Relaxed structures: Nb2W2Mo

Biaxial strain was applied to Nb2W2Mo in the (001) plane. Positive strain is tensile. Indices refer to the conventional cell of the ordered crystal (I4/mmm). The atoms and the rest of the lattice relaxed, so that the only stress is the imposed one.

Nb2W2Mo (I4/mmm), relaxed in SCAN (VASP):
{"group": "I4/mmm", "cell": {"a": 3.194, "c": 16.074}, "sites": [["Mo", "2a", 0, 0, 0], ["Nb", "4e", 0, 0, 0.4007], ["W", "4e", 0, 0, 0.2034]]}

Nb2W2Mo (I4/mmm), relaxed in PBE (CP2K):
{"group": "I4/mmm", "cell": {"a": 3.221, "c": 16.203}, "sites": [["Mo", "2a", 0, 0, 0], ["Nb", "4e", 0, 0, 0.4007], ["W", "4e", 0, 0, 0.203]]}

Nb2W2Mo (I4/mmm), +1.5% biaxial strain in the (001) plane, relaxed in LDA (VASP):
{"group": "I4/mmm", "cell": {"a": 3.217, "c": 15.756}, "sites": [["Mo", "2a", 0, 0, 0], ["Nb", "4e", 0, 0, 0.4009], ["W", "4e", 0, 0, 0.2024]]}

Nb2W2Mo (I4/mmm), +1.5% biaxial strain in the (001) plane, relaxed in PBE (CP2K):
{"group": "I4/mmm", "cell": {"a": 3.269, "c": 16.032}, "sites": [["Mo", "2a", 0, 0, 0], ["Nb", "4e", 0, 0, 0.4006], ["W", "4e", 0, 0, 0.203]]}

Nb2W2Mo (I4/mmm), +3% biaxial strain in the (001) plane, relaxed in LDA (VASP):
{"group": "I4/mmm", "cell": {"a": 3.264, "c": 15.592}, "sites": [["Mo", "2a", 0, 0, 0], ["Nb", "4e", 0, 0, 0.4007], ["W", "4e", 0, 0, 0.2023]]}

Nb2W2Mo (I4/mmm), +3% biaxial strain in the (001) plane, relaxed in PBE (CP2K):
{"group": "I4/mmm", "cell": {"a": 3.318, "c": 15.869}, "sites": [["Mo", "2a", 0, 0, 0], ["Nb", "4e", 0, 0, 0.4005], ["W", "4e", 0, 0, 0.2029]]}

Nb2W2Mo (I4/mmm), +4.5% biaxial strain in the (001) plane, relaxed in LDA (VASP):
{"group": "I4/mmm", "cell": {"a": 3.312, "c": 15.431}, "sites": [["Mo", "2a", 0, 0, 0], ["Nb", "4e", 0, 0, 0.4006], ["W", "4e", 0, 0, 0.2022]]}

Nb2W2Mo (I4/mmm), +4.5% biaxial strain in the (001) plane, relaxed in SCAN (VASP):
{"group": "I4/mmm", "cell": {"a": 3.338, "c": 15.59}, "sites": [["Mo", "2a", 0, 0, 0], ["Nb", "4e", 0, 0, 0.4006], ["W", "4e", 0, 0, 0.2034]]}

Nb2W2Mo (I4/mmm), +4.5% biaxial strain in the (001) plane, relaxed in PBE (CP2K):
{"group": "I4/mmm", "cell": {"a": 3.366, "c": 15.706}, "sites": [["Mo", "2a", 0, 0, 0], ["Nb", "4e", 0, 0, 0.4004], ["W", "4e", 0, 0, 0.2028]]}

Nb2W2Mo (I4/mmm), +4.5% biaxial strain in the (001) plane, other dimensions held, relaxed in LDA (VASP):
{"group": "I4/mmm", "cell": {"a": 3.312, "c": 15.926}, "sites": [["Mo", "2a", 0, 0, 0], ["Nb", "4e", 0, 0, 0.4007], ["W", "4e", 0, 0, 0.2029]]}

Nb2W2Mo (I4/mmm), +4.5% biaxial strain in the (001) plane, other dimensions held, relaxed in PBE (CP2K):
{"group": "I4/mmm", "cell": {"a": 3.366, "c": 16.202}, "sites": [["Mo", "2a", 0, 0, 0], ["Nb", "4e", 0, 0, 0.4005], ["W", "4e", 0, 0, 0.2035]]}
